Crystal record: IrRhCdGa (F-43m)

This crystal was modelled from IrRhZnGa (F-43m) by replacing Zn by Cd.

Method
Structure relaxed by r2SCAN in our DFT code. Also run on that structure: RPA@r2SCAN (VASP). Relaxed separately: the hybrid HSE06 (our DFT code) and PBEsol (our DFT code).

Computing times, on virtual CPUs of a shared AMD EPYC server
Method | k-points | One run
r2SCAN (our DFT code) | 11×11×11 | 45 s on 1 CPU
PBEsol (our DFT code) | 11×11×11 | 22 s on 1 CPU
MN12-L (VASP) | 11×11×11 | not given
MS2 (GPAW) | 11×11×11 | not given
HSE06 (our DFT code) | 9×9×9 | 43 s on 4 CPUs
RPA@r2SCAN (VASP) | n/a | not given
PBEsol+DMFT (w2dynamics) | 16×16×16 | not given
One run is the wall time to compute the 4-atom cell from scratch, at fixed geometry with those k-points, plus any analysis of its bands, orbitals and charges, which differs between methods. The RPA's time for a cell covers about twenty starts of its program, on the primitive cell and several k-meshes, which count as one run. DMFT's k-points and times are for primitive cells, which can have fewer atoms, and one run covers its bands and all the iterations of its loop.

The RPA's numerical error is about 5 meV per atom in a crystal with a clear gap and 15 in one without, or at times three times that, so it doesn't resolve smaller differences. The Fermi velocity is from interpolated bands, which at times puts it 10 to 20% too low. HSE06 tends to make a metal's bands too wide and its moments too large, so a GGA is often nearer to measurement. The density of states is a broadened average over interpolated bands, and can be 20% or more from the value at the Fermi level itself.

Structure
The crystal is cubic (F-43m). Its primitive cell in extended XYZ format, in Å:
4
Lattice="-3.1068 -2.1968 -2.1968 0 -4.3937 0 -3.1068 -2.1968 2.1968" pbc="T T T"
Cd -4.66 -6.591 0
Ga -1.553 -2.197 0
Rh 0 0 0
Ir -3.107 -4.394 0

Properties
Property | r2SCAN | HSE06 | PBEsol | RPA@r2SCAN
Formation energy (eV/atom) | −0.255 | −0.371 | −0.211 | −0.263
Volume per atom (Å³) | 14.99 | 14.94 | 14.79 | n/a
Bulk modulus (GPa) | n/a | 200 | 204 | n/a
Density of states at E_F (states/eV per atom) | 0.29 | 0.23 | 0.30 | n/a
Shear modulus (GPa) | n/a | 69 | 63 | n/a
Debye temperature from elasticity (K) | n/a | 310 | 296 | n/a
Highest phonon at Γ (cm⁻¹) | 210 | 212 | 213 | n/a
Mean Fermi velocity (10⁵ m/s) | 8.1 | 10.0 | 7.6 | n/a

It has no band gap in r2SCAN, and the states at the Fermi level are mainly Ir d and Rh d. It has none in HSE06 either. Dynamical mean-field theory (PBEsol+DMFT in w2dynamics; U = 4.5 eV and J = 0.67 eV on Rh d) describes the paramagnet at 600 K. Such results depend on U and J. The paramagnet is a Fermi liquid. It has a mass enhancement of 1.1 and no large unscreened d moment.

Stability
At 0 K, r2SCAN finds no imaginary vibration at the zone centre.